SrLa2Cu6 (P6/mmm)

The starting structure is a calculated one from the Alexandria database (agm005609535).

Method
Structure relaxed by r2SCAN in our DFT code. Also run on that structure: the hybrid HSE06 (our DFT code). Relaxed separately: PBEsol (our DFT code) and the machine-learned potential PET-OMAD-S.

Computing times, on virtual CPUs of a shared AMD EPYC server
Method | k-points | One run
r2SCAN (our DFT code) | 5×5×9 | 40 s on 1 CPU
r2SCAN (VASP) | 5×5×9 | not given
PBEsol (our DFT code) | 5×5×9 | 26 s on 1 CPU
r2SCAN+SOC (our DFT code) | 5×5×9 | 81 s on 2 CPUs
HSE06 (our DFT code) | 5×5×9 | 57 s on 8 CPUs
HSEsol (our DFT code) | 5×5×9 | 49 s on 8 CPUs
PET-OMAD-S | n/a | under 1 s on 1 CPU
One run is the wall time to compute the 9-atom cell from scratch, at fixed geometry with those k-points, plus any analysis of its bands, orbitals and charges, which differs between methods.

HSE06 tends to make a metal's bands too wide and its moments too large, so a GGA is often nearer to measurement. The density of states is a broadened average over interpolated bands, and can be 20% or more from the value at the Fermi level itself.

Structure
The crystal is hexagonal, P6/mmm (No. 191), with a = 7.437 Å, c = 3.947 Å. Its sites are Cu 6k (0, 0.3353, 1/2); Sr 1a (0, 0, 0); La 2c (1/3, 2/3, 0).

Stability
At 0 K, PBEsol finds no imaginary vibration at the zone centre.

Properties
Property | r2SCAN | HSE06 | PBEsol | PET-OMAD-S
Formation energy (eV/atom) | −0.130 | n/a | −0.099 | −0.042
Volume per atom (Å³) | 21.01 | n/a | 20.20 | 19.91
Bulk modulus (GPa) | n/a | n/a | 67 | 60
Density of states at E_F (states/eV per atom) | 0.62 | 0.53 | 0.62 | n/a
Shear modulus (GPa) | n/a | n/a | 20 | 18
Debye temperature from elasticity (K) | n/a | n/a | 209 | 199
Highest phonon at Γ (cm⁻¹) | n/a | n/a | 204 | 179

It has no band gap in r2SCAN. It has none in HSE06 or HSEsol either.